Relaxed structures: LaYNiCu

Films of LaYNiCu were cut with (010) or (110) faces. Each has the bulk's composition, and bare surfaces. Indices refer to the conventional cell of the ordered crystal (Amm2). The in-plane lattice was held at the bulk's, and all atoms relaxed.

The (010) surface of LaYNiCu (Amm2), 11.3 Å film, relaxed in r2SCAN:
24
Lattice="10.693 0 0 0 4.3814 0 0 0 22.4003" pbc="T T F"
La 5.285 0 6.435
Cu 2.007 0 6.521
Y 8.514 2.191 6.568
Ni 0.734 2.191 6.809
Ni 6.088 2.191 8.021
Cu 7.624 0 8.166
Y 2.916 2.191 8.335
La 0.022 0 8.522
La 5.371 0 10.151
Y 8.255 2.191 10.184
Cu 2.319 0 10.355
Ni 0.853 2.191 10.36
Cu 7.666 0 12.045
Ni 6.2 2.191 12.041
La 0.024 0 12.249
Y 2.908 2.191 12.216
La 5.368 0 13.878
Y 8.262 2.191 14.065
Cu 2.277 0 14.235
Ni 0.741 2.191 14.379
Ni 6.08 2.191 15.592
Y 3.167 2.191 15.832
Cu 7.353 0 15.879
La 10.631 0 15.965

The (010) surface of LaYNiCu (Amm2), 11.3 Å film, relaxed in PBEsol:
24
Lattice="10.5635 0 0 0 4.3127 0 0 0 22.4003" pbc="T T F"
La 5.221 0 6.492
Cu 2.02 0 6.599
Y 8.415 2.156 6.611
Ni 0.701 2.156 6.88
Ni 6.02 2.156 8.088
Cu 7.525 0 8.222
Y 2.899 2.156 8.377
La 0.003 0 8.55
La 5.294 0 10.174
Y 8.173 2.156 10.201
Cu 2.284 0 10.362
Ni 0.826 2.156 10.359
Cu 7.566 0 12.039
Ni 6.107 2.156 12.041
La 0.012 0 12.226
Y 2.891 2.156 12.199
La 5.285 0 13.85
Y 8.181 2.156 14.024
Cu 2.243 0 14.178
Ni 0.738 2.156 14.312
Ni 5.983 2.156 15.52
Cu 7.302 0 15.801
Y 3.133 2.156 15.789
La 10.502 0 15.908

The (010) surface of LaYNiCu (Amm2), 11.3 Å film, relaxed in r2SCAN+rVV10:
24
Lattice="10.6378 0 0 0 4.3631 0 0 0 22.4003" pbc="T T F"
La 5.25 0 6.45
Cu 1.994 0 6.551
Y 8.48 2.182 6.571
Ni 0.725 2.182 6.839
Ni 6.06 2.182 8.039
Cu 7.585 0 8.179
Y 2.907 2.182 8.358
La 0.015 0 8.548
La 5.344 0 10.156
Y 8.22 2.182 10.185
Cu 2.312 0 10.365
Ni 0.834 2.182 10.366
Cu 7.631 0 12.035
Ni 6.153 2.182 12.034
La 0.025 0 12.244
Y 2.901 2.182 12.216
La 5.333 0 13.852
Y 8.226 2.182 14.042
Cu 2.266 0 14.222
Ni 0.741 2.182 14.361
Ni 6.044 2.182 15.562
Cu 7.313 0 15.849
Y 3.161 2.182 15.829
La 10.569 0 15.95

The (110) surface of LaYNiCu (Amm2), 8.5 Å film, relaxed in r2SCAN:
24
Lattice="5.8082 0 0 0 10.693 0 0 0 20.0855" pbc="T T F"
La 2.312 5.634 5.722
Y 5.356 2.728 6.671
Cu 2.45 3.176 7.173
La 2.635 0.146 7.611
Ni 0.865 5.201 7.57
Cu 2.435 7.569 7.786
Y 5.426 8.168 7.89
Ni 5.775 0.545 8.416
La 3.786 5.311 9.149
Cu 3.887 2.23 9.192
Y 0.956 3.056 9.647
Ni 0.835 6.222 9.65
Ni 2.135 0.875 10.435
Y 2.015 8.402 10.439
Cu 4.892 7.577 10.894
La 4.993 10.657 10.936
Ni 3.004 5.891 11.669
Y 3.353 2.822 12.195
Cu 0.536 2.222 12.3
La 0.335 5.492 12.474
Ni 2.106 10.547 12.516
Cu 0.521 8.523 12.913
Y 3.423 8.074 13.415
La 0.659 0.287 14.364

The (110) surface of LaYNiCu (Amm2), 8.5 Å film, relaxed in PBEsol:
24
Lattice="5.722 0 0 0 10.5635 0 0 0 20.0855" pbc="T T F"
La 2.37 5.581 5.77
Y 5.276 2.703 6.689
Cu 2.421 3.141 7.199
La 2.59 0.131 7.638
Ni 0.835 5.143 7.575
Cu 2.409 7.476 7.826
Y 5.351 8.078 7.94
Ni 5.669 0.541 8.435
La 3.757 5.227 9.137
Cu 3.822 2.199 9.196
Y 0.931 3.043 9.641
Ni 0.86 6.117 9.69
Ni 2.067 0.835 10.396
Y 1.996 8.325 10.444
Cu 4.827 7.481 10.89
La 4.892 10.509 10.948
Ni 2.98 5.823 11.651
Y 3.298 2.796 12.146
Cu 0.518 2.194 12.259
La 0.337 5.413 12.448
Ni 2.091 10.425 12.51
Cu 0.506 8.423 12.886
Y 3.373 7.985 13.397
La 0.556 0.299 14.315

The (110) surface of LaYNiCu (Amm2), 8.5 Å film, relaxed in r2SCAN+rVV10:
24
Lattice="5.7765 0 0 0 10.6378 0 0 0 20.0855" pbc="T T F"
La 2.328 5.603 5.736
Y 5.342 2.703 6.682
Cu 2.447 3.158 7.194
La 2.63 0.142 7.6
Ni 0.859 5.188 7.578
Cu 2.425 7.526 7.796
Y 5.397 8.132 7.888
Ni 0.003 0.528 8.453
La 3.784 5.28 9.147
Cu 3.873 2.216 9.199
Y 0.958 3.069 9.661
Ni 0.855 6.183 9.674
Ni 2.099 0.864 10.411
Y 1.997 8.388 10.425
Cu 4.858 7.535 10.886
La 4.947 10.599 10.939
Ni 2.952 5.847 11.632
Y 3.334 2.813 12.198
Cu 0.53 2.207 12.29
La 0.325 5.46 12.486
Ni 2.096 10.507 12.508
Cu 0.508 8.477 12.891
Y 3.39 8.022 13.404
La 0.627 0.284 14.349
